Relaxed structures: WPt6Cu

In WPt6Cu, one Pt atom in 24 (next to 4 Cu and 8 Pt) was replaced by Co, Ga or Pd. All runs used one cell of 32 atoms, in which the atoms and the lattice relaxed.

WPt6Cu (P4/mmm), relaxed in HSE06:
{"group": "P4/mmm", "cell": {"a": 3.933, "c": 7.622}, "sites": [["Cu", "1b", 0, 0, 0.5], ["Pt", "1c", 0.5, 0.5, 0], ["Pt", "1d", 0.5, 0.5, 0.5], ["Pt", "4i", 0, 0.5, 0.2464], ["W", "1a", 0, 0, 0]]}

Co substituting for Pt (next to 4 Cu and 8 Pt) in WPt6Cu (P4/mmm), 1 in 24, spin-polarized, relaxed in r2SCAN:
{"group": "I4/mmm", "cell": {"a": 7.863, "c": 15.271}, "sites": [["Co", "2b", 0, 0, 0.5], ["Cu", "8h", 0.2496, 0.2496, 0.5], ["Pt", "2a", 0, 0, 0], ["Pt", "4c", 0, 0.5, 0], ["Pt", "4d", 0, 0.5, 0.25], ["Pt", "4e", 0, 0, 0.2507], ["Pt", "16n", 0, 0.2486, 0.3758], ["Pt", "16n", 0, 0.2503, 0.126], ["W", "8f", 0.25, 0.25, 0.25]]}

Co substituting for Pt (next to 4 Cu and 8 Pt) in WPt6Cu (P4/mmm), 1 in 24, spin-polarized, relaxed in PBEsol:
{"group": "I4/mmm", "cell": {"a": 7.799, "c": 15.255}, "sites": [["Co", "2b", 0, 0, 0.5], ["Cu", "8h", 0.2477, 0.2477, 0.5], ["Pt", "2a", 0, 0, 0], ["Pt", "4c", 0, 0.5, 0], ["Pt", "4d", 0, 0.5, 0.25], ["Pt", "4e", 0, 0, 0.2504], ["Pt", "16n", 0, 0.2479, 0.3763], ["Pt", "16n", 0, 0.2505, 0.1255], ["W", "8f", 0.25, 0.25, 0.25]]}

Co substituting for Pt (next to 4 Cu and 8 Pt) in WPt6Cu (P4/mmm), 1 in 24, spin-polarized, relaxed in r2SCAN+rVV10:
{"group": "I4/mmm", "cell": {"a": 7.831, "c": 15.229}, "sites": [["Co", "2b", 0, 0, 0.5], ["Cu", "8h", 0.2495, 0.2495, 0.5], ["Pt", "2a", 0, 0, 0], ["Pt", "4c", 0, 0.5, 0], ["Pt", "4d", 0, 0.5, 0.25], ["Pt", "4e", 0, 0, 0.2507], ["Pt", "16n", 0, 0.2485, 0.3761], ["Pt", "16n", 0, 0.2503, 0.1258], ["W", "8f", 0.25, 0.25, 0.25]]}

Co substituting for Pt (next to 4 Cu and 8 Pt) in WPt6Cu (P4/mmm), 1 in 24, spin-polarized, relaxed in HSE06:
{"group": "I4/mmm", "cell": {"a": 7.839, "c": 15.303}, "sites": [["Co", "2b", 0, 0, 0.5], ["Cu", "8h", 0.25, 0.25, 0.5], ["Pt", "2a", 0, 0, 0], ["Pt", "4c", 0, 0.5, 0], ["Pt", "4d", 0, 0.5, 0.25], ["Pt", "4e", 0, 0, 0.2506], ["Pt", "16n", 0, 0.2491, 0.3745], ["Pt", "16n", 0, 0.2505, 0.1265], ["W", "8f", 0.25, 0.25, 0.25]]}

Ga substituting for Pt (next to 4 Cu and 8 Pt) in WPt6Cu (P4/mmm), 1 in 24, relaxed in r2SCAN:
{"group": "I4/mmm", "cell": {"a": 7.861, "c": 15.322}, "sites": [["Cu", "8h", 0.2474, 0.2474, 0], ["Ga", "2b", 0, 0, 0.5], ["Pt", "2a", 0, 0, 0], ["Pt", "4c", 0, 0.5, 0], ["Pt", "4d", 0, 0.5, 0.25], ["Pt", "4e", 0, 0, 0.251], ["Pt", "16n", 0, 0.2492, 0.3761], ["Pt", "16n", 0, 0.25, 0.1264], ["W", "8f", 0.25, 0.25, 0.25]]}

Ga substituting for Pt (next to 4 Cu and 8 Pt) in WPt6Cu (P4/mmm), 1 in 24, relaxed in PBEsol:
{"group": "I4/mmm", "cell": {"a": 7.818, "c": 15.263}, "sites": [["Cu", "8h", 0.2475, 0.2475, 0], ["Ga", "2b", 0, 0, 0.5], ["Pt", "2a", 0, 0, 0], ["Pt", "4c", 0, 0.5, 0], ["Pt", "4d", 0, 0.5, 0.25], ["Pt", "4e", 0, 0, 0.251], ["Pt", "16n", 0, 0.2494, 0.3762], ["Pt", "16n", 0, 0.25, 0.126], ["W", "8f", 0.25, 0.25, 0.25]]}

Ga substituting for Pt (next to 4 Cu and 8 Pt) in WPt6Cu (P4/mmm), 1 in 24, relaxed in r2SCAN+rVV10:
{"group": "I4/mmm", "cell": {"a": 7.831, "c": 15.269}, "sites": [["Cu", "8h", 0.2475, 0.2475, 0], ["Ga", "2b", 0, 0, 0.5], ["Pt", "2a", 0, 0, 0], ["Pt", "4c", 0, 0.5, 0], ["Pt", "4d", 0, 0.5, 0.25], ["Pt", "4e", 0, 0, 0.2509], ["Pt", "16n", 0, 0.2491, 0.3764], ["Pt", "16n", 0, 0.2501, 0.1261], ["W", "8f", 0.25, 0.25, 0.25]]}

Ga substituting for Pt (next to 4 Cu and 8 Pt) in WPt6Cu (P4/mmm), 1 in 24, relaxed in HSE06:
{"group": "I4/mmm", "cell": {"a": 7.852, "c": 15.273}, "sites": [["Cu", "8h", 0.2471, 0.2471, 0], ["Ga", "2b", 0, 0, 0.5], ["Pt", "2a", 0, 0, 0], ["Pt", "4c", 0, 0.5, 0], ["Pt", "4d", 0, 0.5, 0.25], ["Pt", "4e", 0, 0, 0.2508], ["Pt", "16n", 0, 0.2495, 0.3752], ["Pt", "16n", 0, 0.2499, 0.1273], ["W", "8f", 0.25, 0.25, 0.25]]}

Pd substituting for Pt (next to 4 Cu and 8 Pt) in WPt6Cu (P4/mmm), 1 in 24, relaxed in r2SCAN:
{"group": "I4/mmm", "cell": {"a": 7.866, "c": 15.338}, "sites": [["Cu", "8h", 0.2494, 0.2494, 0.5], ["Pd", "2b", 0, 0, 0.5], ["Pt", "2a", 0, 0, 0], ["Pt", "4c", 0, 0.5, 0], ["Pt", "4d", 0, 0.5, 0.25], ["Pt", "4e", 0, 0, 0.2504], ["Pt", "16n", 0, 0.2501, 0.3737], ["Pt", "16n", 0, 0.2501, 0.126], ["W", "8f", 0.25, 0.25, 0.25]]}

Pd substituting for Pt (next to 4 Cu and 8 Pt) in WPt6Cu (P4/mmm), 1 in 24, relaxed in PBEsol:
{"group": "I4/mmm", "cell": {"a": 7.819, "c": 15.286}, "sites": [["Cu", "8h", 0.2495, 0.2495, 0.5], ["Pd", "2b", 0, 0, 0.5], ["Pt", "2a", 0, 0, 0], ["Pt", "4c", 0, 0.5, 0], ["Pt", "4d", 0, 0.5, 0.25], ["Pt", "4e", 0, 0, 0.2504], ["Pt", "16n", 0, 0.25, 0.3741], ["Pt", "16n", 0, 0.2501, 0.1257], ["W", "8f", 0.25, 0.25, 0.25]]}

Pd substituting for Pt (next to 4 Cu and 8 Pt) in WPt6Cu (P4/mmm), 1 in 24, relaxed in r2SCAN+rVV10:
{"group": "I4/mmm", "cell": {"a": 7.835, "c": 15.29}, "sites": [["Cu", "8h", 0.2494, 0.2494, 0.5], ["Pd", "2b", 0, 0, 0.5], ["Pt", "2a", 0, 0, 0], ["Pt", "4c", 0, 0.5, 0], ["Pt", "4d", 0, 0.5, 0.25], ["Pt", "4e", 0, 0, 0.2504], ["Pt", "16n", 0, 0.25, 0.374], ["Pt", "16n", 0, 0.2501, 0.1257], ["W", "8f", 0.25, 0.25, 0.25]]}

Pd substituting for Pt (next to 4 Cu and 8 Pt) in WPt6Cu (P4/mmm), 1 in 24, relaxed in HSE06:
{"group": "I4/mmm", "cell": {"a": 7.865, "c": 15.249}, "sites": [["Cu", "8h", 0.2492, 0.2492, 0.5], ["Pd", "2b", 0, 0, 0.5], ["Pt", "2a", 0, 0, 0], ["Pt", "4c", 0, 0.5, 0], ["Pt", "4d", 0, 0.5, 0.25], ["Pt", "4e", 0, 0, 0.2501], ["Pt", "16n", 0, 0.25, 0.3727], ["Pt", "16n", 0, 0.2502, 0.1265], ["W", "8f", 0.25, 0.25, 0.25]]}
